Relaxed structures: LuSiNO2

In LuSiNO2, every Lu atom was replaced by Sc or Y. Each began in the structure of LuSiNO2, and the atoms and the lattice relaxed within its symmetry.

LuSiNO2 (Imma), unstable to distortion according to a learned potential, relaxed in HSE06 (VASP):
{"group": "Imma", "cell": {"a": 5.038, "b": 7.197, "c": 5.144}, "sites": [["Lu", "4e", 0, 0.25, 0.9977], ["N", "4e", 0, 0.25, 0.4308], ["O", "8g", 0.25, 0.0387, 0.75], ["Si", "4b", 0, 0, 0.5]]}

ScSiNO2 (Imma), unstable to distortion according to a learned potential, relaxed in PBEsol (VASP):
{"group": "Imma", "cell": {"a": 4.947, "b": 7.103, "c": 5.036}, "sites": [["N", "4e", 0, 0.25, 0.5956], ["O", "8g", 0.25, 0.0545, 0.25], ["Sc", "4e", 0, 0.25, 0.0077], ["Si", "4b", 0, 0, 0.5]]}

ScSiNO2 (Imma), unstable to distortion according to a learned potential, relaxed in r2SCAN (VASP):
{"group": "Imma", "cell": {"a": 4.952, "b": 7.115, "c": 5.035}, "sites": [["N", "4e", 0, 0.25, 0.5931], ["O", "8g", 0.25, 0.0524, 0.25], ["Sc", "4e", 0, 0.25, 0.0055], ["Si", "4b", 0, 0, 0.5]]}

YSiNO2 (Imma), unstable to distortion according to a learned potential, relaxed in PBEsol (VASP):
{"group": "Imma", "cell": {"a": 5.083, "b": 7.218, "c": 5.179}, "sites": [["N", "4e", 0, 0.25, 0.4375], ["O", "8g", 0.25, 0.0345, 0.75], ["Si", "4b", 0, 0, 0.5], ["Y", "4e", 0, 0.25, 0.9995]]}

YSiNO2 (Imma), unstable to distortion according to a learned potential, relaxed in r2SCAN (VASP):
{"group": "Imma", "cell": {"a": 5.092, "b": 7.242, "c": 5.177}, "sites": [["N", "4e", 0, 0.25, 0.4408], ["O", "8g", 0.25, 0.032, 0.75], ["Si", "4b", 0, 0, 0.5], ["Y", "4e", 0, 0.25, 0.0005]]}

ScSiNO2 (Imma), held on the lattice of LuSiNO2, relaxed in HSE06 (VASP):
{"group": "Imma", "cell": {"a": 5.038, "b": 7.197, "c": 5.144}, "sites": [["N", "4e", 0, 0.25, 0.4036], ["O", "8g", 0.25, 0.0545, 0.75], ["Sc", "4e", 0, 0.25, 0.9942], ["Si", "4b", 0, 0, 0.5]]}

ScSiNO2 (Imma), held on the lattice of LuSiNO2, relaxed in PBEsol (VASP):
{"group": "Imma", "cell": {"a": 5.04, "b": 7.187, "c": 5.159}, "sites": [["N", "4e", 0, 0.25, 0.4022], ["O", "8g", 0.25, 0.0559, 0.75], ["Sc", "4e", 0, 0.25, 0.9921], ["Si", "4b", 0, 0, 0.5]]}

ScSiNO2 (Imma), held on the lattice of LuSiNO2, relaxed in r2SCAN (VASP):
{"group": "Imma", "cell": {"a": 5.045, "b": 7.198, "c": 5.155}, "sites": [["N", "4e", 0, 0.25, 0.4047], ["O", "8g", 0.25, 0.0537, 0.75], ["Sc", "4e", 0, 0.25, 0.9947], ["Si", "4b", 0, 0, 0.5]]}
